Crystal record: SmDyCrSi2 (C2/m)

The starting structure is that of Dy2FeSi2 (C2/m), with the Dy on one of its sites replaced by Sm, and Fe replaced by Cr.

VASP relaxed the atoms and the lattice in PBE, with PBE PAW potentials (Si, Cr_pv, Sm_3, Dy_3), a 520 eV cutoff, Gaussian smearing of 0.1 eV and 7×7×3 k-points along the computed cell's own vectors. The spins are collinear and spin–orbit coupling is left out, so no moment has an orbital part. An atom's moment is the part within a sphere round it, so the atoms' moments needn't add up to the cell's. In a test, such moments on V to Ni lay typically 0.2 to 0.4 μB from measured ordered moments. In a test, a search of spin orders like the one below ended with antiparallel spins for three in four known antiferromagnets, and with parallel ones for seven in eight ferromagnets.

Computing times, on virtual CPUs of a shared Intel Xeon server
Method | k-points | Work | Runs | Total CPU time
PBE (VASP) | 7×7×3 | 1 cell of 10 atoms, relaxed | 10 | 5.2 h
A total includes any relaxation, mostly from another method's geometry, and further runs for band edges, spin states, other properties or references, whose cells and meshes can differ.

The 4f electrons of Sm are frozen in the core, as in Sm³⁺, so no computed moment includes theirs. By Hund's rules the free ion has 0.71 μB, from spin and orbit together, and a crystal's field can lower that. The 4f electrons of Dy are frozen in the core, as in Dy³⁺, so no computed moment includes theirs. By Hund's rules the free ion has 10 μB, from spin and orbit together, and a crystal's field can lower that. The PBE formation energy is against the pure elements, each relaxed by the same method, and has no fitted corrections. In a test on known compounds, such values lay typically 0.05 eV per atom from measured enthalpies, and over 0.18 in one case of ten. It doesn't show whether the crystal is stable against other compounds.

Net spin moment of the 10-atom cell, without the 4f electrons of Sm and Dy: PBE gives 0.00 μB
Formation energy: PBE gives −0.553 eV/atom
Volume: PBE gives 20.67 Å³ per atom

In PBE the state given has antiparallel spins that cancel, and no gap or one of under 0.1 eV. Its spins started with sizes of 3 μB on Cr. The crystal was first relaxed from a start with parallel spins, and two other patterns of signs were then tried at that geometry. The lower lay 5 meV per atom of Cr below the first state, so it was relaxed in its turn and is the one given. The first had parallel spins, with a net moment of 4.03 μB for this cell. So small a difference leaves the true order open. The relaxation kept the symmetry of the atoms and their starting spins. Any distortions of under 0.02 Å were then averaged out.

The crystal is monoclinic (C2/m). Its 10-atom cell in fractional coordinates:
a, b, c = 5.867, 5.867, 10.24 Å; α, β, γ = 116.97°, 116.97°, 42.13°
Si 0.3611 0.3611 0.4364
Si 0.6389 0.6389 0.5636
Si 0.4942 0.4942 0.1164
Si 0.5058 0.5058 0.8836
Cr 0.276 0.276 0.627
Cr 0.724 0.724 0.373
Sm 0.9946 0.9946 0.3211
Sm 0.0054 0.0054 0.6789
Dy 0.1874 0.1874 0.1081
Dy 0.8126 0.8126 0.8919

Spin moments in μB, without the 4f electrons of Sm and Dy, in the same order of atoms:
PBE: 0.02 −0.02 0.03 −0.03 2.71 −2.71 −0.01 0.01 0.05 −0.05